Relaxed structures: CuGeP2

In CuGeP2, every Ge atom was replaced by Si or Sn. Each began in the structure of CuGeP2, and the atoms and the lattice relaxed within its symmetry.

CuSnP2 (I-42d), relaxed in r2SCAN (our DFT code):
{"group": "I-42d", "cell": {"a": 5.505, "c": 11.114}, "sites": [["Cu", "4a", 0, 0, 0], ["P", "8d", 0.207, 0.75, 0.125], ["Sn", "4b", 0, 0, 0.5]]}

CuSnP2 (I-42d), relaxed in HSE06 (our DFT code):
{"group": "I-42d", "cell": {"a": 5.52, "c": 11.108}, "sites": [["Cu", "4a", 0, 0, 0], ["P", "8d", 0.2112, 0.75, 0.125], ["Sn", "4b", 0, 0, 0.5]]}

CuSnP2 (I-42d), relaxed in LDA (CP2K):
{"group": "I-42d", "cell": {"a": 5.433, "c": 10.97}, "sites": [["Cu", "4a", 0, 0, 0], ["P", "8d", 0.2066, 0.75, 0.125], ["Sn", "4b", 0, 0, 0.5]]}

CuSiP2 (I-42d), held on the lattice of CuGeP2, relaxed in r2SCAN (our DFT code):
{"group": "I-42d", "cell": {"a": 5.324, "c": 10.489}, "sites": [["Cu", "4a", 0, 0, 0], ["P", "8d", 0.2499, 0.75, 0.125], ["Si", "4b", 0, 0, 0.5]]}

CuSiP2 (I-42d), held on the lattice of CuGeP2, relaxed in PBEsol (our DFT code):
{"group": "I-42d", "cell": {"a": 5.294, "c": 10.484}, "sites": [["Cu", "4a", 0, 0, 0], ["P", "8d", 0.2464, 0.75, 0.125], ["Si", "4b", 0, 0, 0.5]]}

CuSiP2 (I-42d), held on the lattice of CuGeP2, relaxed in HSE06 (our DFT code):
{"group": "I-42d", "cell": {"a": 5.366, "c": 10.418}, "sites": [["Cu", "4a", 0, 0, 0], ["P", "8d", 0.2454, 0.75, 0.625], ["Si", "4b", 0, 0, 0.5]]}

CuSiP2 (I-42d), held on the lattice of CuGeP2, relaxed in LDA (CP2K):
{"group": "I-42d", "cell": {"a": 5.259, "c": 10.397}, "sites": [["Cu", "4a", 0, 0, 0], ["P", "8d", 0.2471, 0.75, 0.125], ["Si", "4b", 0, 0, 0.5]]}
